Triclinic LiBH8O7 from first principles

This crystal was built from NaBH8O7 (P-1) by replacing Na by Li.

PBE+D3(BJ): plane-wave DFT (VASP), gave the structure
HSE06@PBE: hybrid DFT (GPAW), at the PBE+D3(BJ) geometry
MACE-MPA-0+D3(BJ): machine-learned potential, relaxed for itself

Computing times, on virtual CPUs of a shared server
Method | k-points | One run
PBE+D3(BJ) (VASP) | 4×4×3 | not given
r2SCAN+D3(BJ) (VASP) | 4×4×3 | not given
HSE06@PBE (GPAW) | 2×2×2 | 1.7 min on 8 CPUs
MACE-MPA-0+D3(BJ) | n/a | 1.7 s on 1 CPU
One run is the wall time to compute the 34-atom cell from scratch, at fixed geometry with those k-points, plus any analysis of its bands, orbitals and charges, which differs between methods.

Method | Band gap (eV) | Formation energy (eV/atom) | Volume per atom (Å³) | Bulk modulus (GPa)
PBE+D3(BJ) | 4.03 | −1.296 | 7.57 | n/a
HSE06@PBE | 6.36 | n/a | n/a | n/a
MACE-MPA-0+D3(BJ) | n/a | −1.445 | 7.87 | 34

In PBE+D3(BJ) the gap is nearly direct; the valence edge is mainly O p; the conduction edge is mainly O p.

At 0 K, MACE-MPA-0+D3(BJ) finds no imaginary vibration at the zone centre.

Triclinic, P-1 (No. 2), with a = 6.346 Å, b = 6.811 Å, c = 7.079 Å, α = 69.0°, β = 78.9°, γ = 64.3°
H 2i (0.178, 0.107, 0.304), 2i (0.174, 0.868, 0.335), 2i (0.610, 0.177, 0.219), 2i (0.244, 0.085, 0.690), 2i (0.167, 0.378, 0.860), 2i (0.615, 0.550, 0.198), 2i (0.188, 0.526, 0.065), 2i (0.518, 0.302, 0.489)
B 2i (0.198, 0.486, 0.360)
O 2i (0.219, 0.991, 0.236), 2i (0.705, 0.038, 0.179), 2i (0.690, 0.639, 0.086), 2i (0.106, 0.617, 0.162), 2i (0.455, 0.386, 0.354), 2i (0.132, 0.283, 0.463), 2i (0.126, 0.632, 0.495)
Li 1a (0, 0, 0), 1d (1/2, 0, 0)